Relaxed structures: In3GaAsSb3

One point defect at a time was put into In3GaAsSb3: Ga vacancy; In-on-Sb antisite (site 2 of 3). The perfect cell has 32 atoms. Its lattice was held, and the atoms relaxed.

In3GaAsSb3 (Pmm2), relaxed in PBEsol (VASP):
{"group": "Pmm2", "cell": {"a": 4.463, "b": 4.468, "c": 12.626}, "sites": [["As", "1c", 0.5, 0, 0.3874], ["Ga", "1a", 0, 0, 0.4882], ["In", "1a", 0, 0, 0.0044], ["In", "1d", 0.5, 0.5, 0.2708], ["In", "1d", 0.5, 0.5, 0.7377], ["Sb", "1b", 0, 0.5, 0.1371], ["Sb", "1b", 0, 0.5, 0.6038], ["Sb", "1c", 0.5, 0, 0.8706]]}

A neutral Ga vacancy in In3GaAsSb3 (Pmm2), 32-atom cell, relaxed in PBEsol (VASP):
{"group": "Fmm2", "cell": {"a": 8.937, "b": 17.854, "c": 25.253}, "sites": [["As", "8c", 0, 0.1218, 0.8065], ["As", "8c", 0, 0.1289, 0.2984], ["Ga", "4a", 0, 0, 0.7517], ["Ga", "8c", 0, 0.245, 0.757], ["In", "4a", 0, 0, 0.4969], ["In", "4a", 0, 0, 0.9945], ["In", "8c", 0, 0.2486, 0.4992], ["In", "16e", 0.2411, 0.1266, 0.3606], ["In", "16e", 0.2466, 0.1185, 0.1348], ["Sb", "8b", 0.25, 0.25, 0.1971], ["Sb", "8b", 0.25, 0.25, 0.4317], ["Sb", "8c", 0, 0.1224, 0.5676], ["Sb", "8c", 0, 0.1232, 0.0648], ["Sb", "8d", 0.2209, 0, 0.209], ["Sb", "8d", 0.247, 0, 0.4284]]}

A neutral In-on-Sb antisite (site 2 of 3) in In3GaAsSb3 (Pmm2), 32-atom cell, relaxed in PBEsol (VASP):
{"group": "Fmm2", "cell": {"a": 8.937, "b": 17.854, "c": 25.253}, "sites": [["As", "4a", 0, 0, 0.1799], ["As", "4a", 0, 0, 0.6824], ["As", "8c", 0, 0.2498, 0.1815], ["Ga", "8c", 0, 0.1249, 0.6325], ["Ga", "8c", 0, 0.1258, 0.1304], ["In", "4a", 0, 0, 0.9399], ["In", "8b", 0.25, 0.25, 0.0057], ["In", "8b", 0.25, 0.25, 0.2387], ["In", "8c", 0, 0.1197, 0.8695], ["In", "8c", 0, 0.1254, 0.3743], ["In", "8d", 0.2424, 0, 0.008], ["In", "8d", 0.2467, 0, 0.2393], ["Sb", "4a", 0, 0, 0.4421], ["Sb", "8c", 0, 0.2451, 0.9389], ["Sb", "16e", 0.2466, 0.1256, 0.3058], ["Sb", "16e", 0.2474, 0.1255, 0.5738]]}
